Relaxed structures: LaPt4Zn

In LaPt4Zn, one Pt atom in 16 was replaced by Ni, Cu or Ag. All runs used one cell of 24 atoms, in which the atoms and the lattice relaxed.

LaPt4Zn (F-43m), relaxed in r2SCAN+rVV10:
{"group": "F-43m", "cell": {"a": 7.582}, "sites": [["La", "4a", 0, 0, 0], ["Pt", "16e", 0.1241, 0.1241, 0.6241], ["Zn", "4c", 0.25, 0.25, 0.25]]}

LaPt4Zn (F-43m), relaxed in HSE06:
{"group": "F-43m", "cell": {"a": 7.601}, "sites": [["La", "4a", 0, 0, 0], ["Pt", "16e", 0.1241, 0.1241, 0.6241], ["Zn", "4c", 0.25, 0.25, 0.25]]}

Ni substituting for Pt in LaPt4Zn (F-43m), 1 in 16, relaxed in r2SCAN:
{"group": "R3m", "cell": {"a": 10.782, "c": 13.052}, "sites": [["La", "3a", 0, 0, 0.9858], ["La", "9b", 0.0126, 0.5063, 0.0049], ["Ni", "3a", 0, 0, 0.6238], ["Pt", "9b", 0.005, 0.5025, 0.6242], ["Pt", "9b", 0.0847, 0.1693, 0.7791], ["Pt", "9b", 0.1669, 0.0835, 0.4701], ["Pt", "18c", 0.0866, 0.4186, 0.7932], ["Zn", "3a", 0, 0, 0.2216], ["Zn", "9b", 0.0356, 0.5178, 0.2584]]}

Ni substituting for Pt in LaPt4Zn (F-43m), 1 in 16, relaxed in PBEsol:
{"group": "R3m", "cell": {"a": 10.698, "c": 12.919}, "sites": [["La", "3a", 0, 0, 0.99], ["La", "9b", 0.0086, 0.5043, 0.0037], ["Ni", "3a", 0, 0, 0.6232], ["Pt", "9b", 0.0037, 0.5018, 0.6238], ["Pt", "9b", 0.0842, 0.1684, 0.781], ["Pt", "9b", 0.166, 0.083, 0.4673], ["Pt", "18c", 0.0856, 0.4178, 0.7924], ["Zn", "3a", 0, 0, 0.2319], ["Zn", "9b", 0.0254, 0.5127, 0.2578]]}

Ni substituting for Pt in LaPt4Zn (F-43m), 1 in 16, relaxed in r2SCAN+rVV10:
{"group": "R3m", "cell": {"a": 10.737, "c": 12.98}, "sites": [["La", "3a", 0, 0, 0.9873], ["La", "9b", 0.0112, 0.5056, 0.0045], ["Ni", "3a", 0, 0, 0.6235], ["Pt", "9b", 0.0046, 0.5023, 0.624], ["Pt", "9b", 0.0845, 0.169, 0.7795], ["Pt", "9b", 0.1666, 0.0833, 0.4693], ["Pt", "18c", 0.0863, 0.4183, 0.7928], ["Zn", "3a", 0, 0, 0.2255], ["Zn", "9b", 0.0309, 0.5155, 0.2583]]}

Ni substituting for Pt in LaPt4Zn (F-43m), 1 in 16, relaxed in HSE06:
{"group": "R3m", "cell": {"a": 10.767, "c": 12.987}, "sites": [["La", "3a", 0, 0, 0.9901], ["La", "9b", 0.0086, 0.5043, 0.0037], ["Ni", "3a", 0, 0, 0.6234], ["Pt", "9b", 0.0026, 0.5013, 0.6235], ["Pt", "9b", 0.0843, 0.1686, 0.7808], ["Pt", "9b", 0.166, 0.083, 0.4677], ["Pt", "18c", 0.0857, 0.4177, 0.7918], ["Zn", "3a", 0, 0, 0.2331], ["Zn", "9b", 0.0216, 0.5108, 0.2585]]}

Cu substituting for Pt in LaPt4Zn (F-43m), 1 in 16, relaxed in r2SCAN:
{"group": "R3m", "cell": {"a": 10.812, "c": 12.997}, "sites": [["Cu", "3a", 0, 0, 0.6231], ["La", "3a", 0, 0, 0.9884], ["La", "9b", 0.0113, 0.5056, 0.0044], ["Pt", "9b", 0.0034, 0.5017, 0.623], ["Pt", "9b", 0.0846, 0.1692, 0.7807], ["Pt", "9b", 0.1665, 0.0833, 0.4665], ["Pt", "18c", 0.0865, 0.4186, 0.7915], ["Zn", "3a", 0, 0, 0.2279], ["Zn", "9b", 0.0218, 0.5109, 0.2625]]}

Cu substituting for Pt in LaPt4Zn (F-43m), 1 in 16, relaxed in PBEsol:
{"group": "R3m", "cell": {"a": 10.727, "c": 12.878}, "sites": [["Cu", "3a", 0, 0, 0.6228], ["La", "3a", 0, 0, 0.9929], ["La", "9b", 0.0073, 0.5036, 0.0032], ["Pt", "9b", 0.0021, 0.501, 0.6229], ["Pt", "9b", 0.0841, 0.1683, 0.7829], ["Pt", "9b", 0.1657, 0.0829, 0.4638], ["Pt", "18c", 0.0854, 0.4176, 0.7911], ["Zn", "3a", 0, 0, 0.2388], ["Zn", "9b", 0.0134, 0.5067, 0.2601]]}

Cu substituting for Pt in LaPt4Zn (F-43m), 1 in 16, relaxed in r2SCAN+rVV10:
{"group": "R3m", "cell": {"a": 10.769, "c": 12.93}, "sites": [["Cu", "3a", 0, 0, 0.6229], ["La", "3a", 0, 0, 0.99], ["La", "9b", 0.0098, 0.5049, 0.004], ["Pt", "9b", 0.0031, 0.5016, 0.6229], ["Pt", "9b", 0.0845, 0.1689, 0.7812], ["Pt", "9b", 0.1662, 0.0831, 0.4657], ["Pt", "18c", 0.0861, 0.4182, 0.7914], ["Zn", "3a", 0, 0, 0.2319], ["Zn", "9b", 0.0183, 0.5092, 0.2618]]}

Cu substituting for Pt in LaPt4Zn (F-43m), 1 in 16, relaxed in HSE06:
{"group": "R3m", "cell": {"a": 10.8, "c": 12.966}, "sites": [["Cu", "3a", 0, 0, 0.6227], ["La", "3a", 0, 0, 0.9935], ["La", "9b", 0.007, 0.5035, 0.0031], ["Pt", "9b", 0.0014, 0.5007, 0.6226], ["Pt", "9b", 0.0842, 0.1684, 0.7834], ["Pt", "9b", 0.1656, 0.0828, 0.4632], ["Pt", "18c", 0.0853, 0.4175, 0.7907], ["Zn", "3a", 0, 0, 0.2408], ["Zn", "9b", 0.0106, 0.5053, 0.2608]]}

Ag substituting for Pt in LaPt4Zn (F-43m), 1 in 16, relaxed in r2SCAN:
{"group": "R3m", "cell": {"a": 10.84, "c": 13.103}, "sites": [["Ag", "3a", 0, 0, 0.6346], ["La", "3a", 0, 0, 0.0114], ["La", "9b", 0.167, 0.334, 0.3313], ["Pt", "9b", 0.0838, 0.1677, 0.8065], ["Pt", "9b", 0.1645, 0.0822, 0.4643], ["Pt", "9b", 0.1828, 0.3655, 0.9507], ["Pt", "18c", 0.0806, 0.4129, 0.7777], ["Zn", "3a", 0, 0, 0.2829], ["Zn", "9b", 0.1782, 0.3564, 0.5821]]}

Ag substituting for Pt in LaPt4Zn (F-43m), 1 in 16, relaxed in PBEsol:
{"group": "R3m", "cell": {"a": 10.717, "c": 13.08}, "sites": [["Ag", "3a", 0, 0, 0.6246], ["La", "3a", 0, 0, 0.0032], ["La", "9b", 0.0021, 0.5011, 0.9999], ["Pt", "9b", 0.0836, 0.1671, 0.7951], ["Pt", "9b", 0.165, 0.0825, 0.4564], ["Pt", "9b", 0.1675, 0.335, 0.9572], ["Pt", "18c", 0.0835, 0.4155, 0.7911], ["Zn", "3a", 0, 0, 0.2528], ["Zn", "9b", 0.171, 0.3421, 0.5823]]}

Ag substituting for Pt in LaPt4Zn (F-43m), 1 in 16, relaxed in r2SCAN+rVV10:
{"group": "R3m", "cell": {"a": 10.788, "c": 13.049}, "sites": [["Ag", "3a", 0, 0, 0.6346], ["La", "3a", 0, 0, 0.0103], ["La", "9b", 0.167, 0.334, 0.3316], ["Pt", "9b", 0.0839, 0.1678, 0.8061], ["Pt", "9b", 0.1646, 0.0823, 0.4646], ["Pt", "9b", 0.1824, 0.3649, 0.9511], ["Pt", "18c", 0.0808, 0.4132, 0.7782], ["Zn", "3a", 0, 0, 0.2803], ["Zn", "9b", 0.1767, 0.3535, 0.5818]]}

Ag substituting for Pt in LaPt4Zn (F-43m), 1 in 16, relaxed in HSE06:
{"group": "R3m", "cell": {"a": 10.784, "c": 13.183}, "sites": [["Ag", "3a", 0, 0, 0.6252], ["La", "3a", 0, 0, 0.0049], ["La", "9b", 0.0018, 0.5009, 0.9993], ["Pt", "9b", 0.0835, 0.1671, 0.7965], ["Pt", "9b", 0.1648, 0.0824, 0.4562], ["Pt", "9b", 0.1679, 0.3358, 0.9573], ["Pt", "18c", 0.083, 0.415, 0.7912], ["Zn", "3a", 0, 0, 0.256], ["Zn", "9b", 0.1724, 0.3449, 0.5798]]}
